Relaxed structures: Sr2Si

In Sr2Si, every Si atom was replaced by Ge or Sn. Each began in the structure of Sr2Si, and the atoms and the lattice relaxed within its symmetry.

Sr2Ge (Pnma), relaxed in r2SCAN (VASP):
{"group": "Pnma", "cell": {"a": 8.158, "b": 5.169, "c": 9.592}, "sites": [["Ge", "4c", 0.2468, 0.75, 0.3994], ["Sr", "4c", 0.0177, 0.25, 0.1736], ["Sr", "4c", 0.1505, 0.25, 0.5792]]}

Sr2Ge (Pnma), held on the lattice of Sr2Si, relaxed in r2SCAN (VASP):
{"group": "Pnma", "cell": {"a": 8.133, "b": 5.147, "c": 9.581}, "sites": [["Ge", "4c", 0.2469, 0.75, 0.3989], ["Sr", "4c", 0.018, 0.25, 0.174], ["Sr", "4c", 0.1508, 0.25, 0.579]]}

Sr2Ge (Pnma), held on the lattice of Sr2Si, relaxed in PBEsol (VASP):
{"group": "Pnma", "cell": {"a": 7.972, "b": 5.093, "c": 9.487}, "sites": [["Ge", "4c", 0.2479, 0.75, 0.3978], ["Sr", "4c", 0.0186, 0.25, 0.1766], ["Sr", "4c", 0.1532, 0.25, 0.5781]]}
